Magnetic moments of Sm5Co2Al4 (Pbam)

The starting structure is that of Dy5Pd2In4 (Pbam), with Dy replaced by Sm, Pd replaced by Co, and In replaced by Al.

Method
VASP relaxed the atoms and the lattice in PBE, with PBE PAW potentials (Al, Co, Sm_3), a 520 eV cutoff, Gaussian smearing of 0.1 eV and 4×2×7 k-points along the computed cell's own vectors. The spins are collinear and spin–orbit coupling is left out, so no moment has an orbital part. An atom's moment is the part within a sphere round it, so the atoms' moments needn't add up to the cell's.

Computing times, on virtual CPUs of a shared Intel Xeon server
Method | k-points | Work | Runs | Total CPU time
PBE (VASP) | 4×2×7 | 1 cell of 22 atoms, relaxed | 4 | 6.9 h
A total includes any relaxation, mostly from another method's geometry, and further runs for band edges, spin states, other properties or references, whose cells and meshes can differ.

The 4f electrons of Sm are frozen in the core, as in Sm³⁺, so no computed moment includes theirs. By Hund's rules the free ion has 0.71 μB, from spin and orbit together, and a crystal's field can lower that. The PBE formation energy is against the pure elements, each relaxed by the same method, and has no fitted corrections. In a test on known compounds, such values lay typically 0.05 eV per atom from measured enthalpies, and over 0.18 in one case of ten. It doesn't show whether the crystal is stable against other compounds.

Results
Property | Method and value
Net spin moment of the 22-atom cell, without the 4f electrons of Sm | PBE gives 0.00 μB
Formation energy | PBE gives −0.331 eV/atom
Volume | PBE gives 22.53 Å³ per atom

In PBE the state given has no atom with a moment of 0.1 μB or more, and no gap or one of under 0.1 eV. Its spins started with sizes of 2.5 μB on Co. The crystal was first relaxed from a start with parallel spins, and two other patterns of signs were then tried at that geometry. Both ended with much the same moments as the first. An order that wasn't tried may lie lower. The relaxation kept the symmetry of the atoms and their starting spins. Any distortions of under 0.02 Å were then averaged out.

Structure
The crystal is orthorhombic (Pbam). Its 22-atom cell in JSON:
{"lattice_angstrom": [[7.8282, 0.0, 0.0], [0.0, 17.5683, 0.0], [0.0, 0.0, 3.6041]], "species": ["Al", "Al", "Al", "Al", "Al", "Al", "Al", "Al", "Co", "Co", "Co", "Co", "Sm", "Sm", "Sm", "Sm", "Sm", "Sm", "Sm", "Sm", "Sm", "Sm"], "fractional": [[0.7133, 0.9228, 0.5], [0.2867, 0.0772, 0.5], [0.7867, 0.4228, 0.5], [0.2133, 0.5772, 0.5], [0.5614, 0.6525, 0.5], [0.4386, 0.3475, 0.5], [0.9386, 0.1525, 0.5], [0.0614, 0.8475, 0.5], [0.5002, 0.195, 0.5], [0.4998, 0.805, 0.5], [0.9998, 0.695, 0.5], [0.0002, 0.305, 0.5], [0.5, 0.5, 0.0], [0.0, 0.0, 0.0], [0.7378, 0.2758, 0.0], [0.2622, 0.7242, 0.0], [0.7622, 0.7758, 0.0], [0.2378, 0.2242, 0.0], [0.6128, 0.086, 0.0], [0.3872, 0.914, 0.0], [0.8872, 0.586, 0.0], [0.1128, 0.414, 0.0]]}

Spin moments in μB, without the 4f electrons of Sm, in the same order of atoms:
PBE: 0.00 0.00 0.00 0.00 0.00 0.00 0.00 0.00 0.00 0.00 0.00 0.00 0.00 0.00 0.00 0.00 0.00 0.00 0.00 0.00 0.00 0.00